Relaxed structures: PtNiGeSi

The outermost plane of Ge on both faces of a (110) film of PtNiGeSi was replaced by Ti, V or Hf. The film has 12 atoms in its cell. They relaxed, at the in-plane lattice that an earlier step gave it.

A (110) film of PtNiGeSi, about 7 Å thick ({110} on the underlying tetragonal axes), relaxed in PBEsol (VASP):
12
Lattice="4.7366 0 0 0 4.879 0 0 0 17.7357" pbc="T T F"
Ge 2.319 0.777 6.37
Pt 4.688 1.656 6.457
Si 4.688 4.047 6.597
Ni 2.319 3.288 6.719
Ge 4.688 0.77 8.868
Pt 2.319 1.619 8.868
Ni 4.688 3.279 8.868
Si 2.319 4.07 8.868
Ni 2.319 3.288 11.017
Si 4.688 4.047 11.138
Pt 4.688 1.656 11.279
Ge 2.319 0.777 11.366

A (110) film of PtNiGeSi, about 7 Å thick ({110} on the underlying tetragonal axes), with Ti for the outermost Ge, relaxed in PBEsol (VASP):
12
Lattice="4.7366 0 0 0 4.879 0 0 0 17.9972" pbc="T T F"
Ti 2.319 0.697 6.52
Pt 4.688 1.685 6.628
Si 4.688 4.058 6.653
Ni 2.319 3.273 6.883
Ge 4.688 0.763 8.999
Pt 2.319 1.677 8.999
Ni 4.688 3.282 8.999
Si 2.319 4.126 8.999
Ni 2.319 3.273 11.114
Si 4.688 4.058 11.344
Pt 4.688 1.685 11.369
Ti 2.319 0.697 11.478

A (110) film of PtNiGeSi, about 7 Å thick ({110} on the underlying tetragonal axes), with V for the outermost Ge, spin-polarized, relaxed in PBEsol (VASP):
12
Lattice="4.7366 0 0 0 4.879 0 0 0 17.9972" pbc="T T F"
Pt 4.688 1.695 6.592
Si 4.688 4.085 6.64
V 2.319 0.671 6.651
Ni 2.319 3.232 6.874
Ge 4.688 0.794 8.999
Pt 2.319 1.688 8.999
Ni 4.688 3.305 8.999
Si 2.319 4.121 8.999
Ni 2.319 3.232 11.123
V 2.319 0.671 11.346
Pt 4.688 1.695 11.405
Si 4.688 4.085 11.357

A (110) film of PtNiGeSi, about 7 Å thick ({110} on the underlying tetragonal axes), with Hf for the outermost Ge, relaxed in PBEsol (VASP):
12
Lattice="4.7366 0 0 0 4.879 0 0 0 17.9972" pbc="T T F"
Hf 2.319 0.709 6.243
Pt 4.688 1.702 6.635
Si 4.688 4.048 6.728
Ni 2.319 3.266 6.893
Ge 4.688 0.759 8.999
Pt 2.319 1.659 8.999
Ni 4.688 3.271 8.999
Si 2.319 4.134 8.999
Ni 2.319 3.266 11.104
Si 4.688 4.048 11.269
Pt 4.688 1.702 11.362
Hf 2.319 0.709 11.754
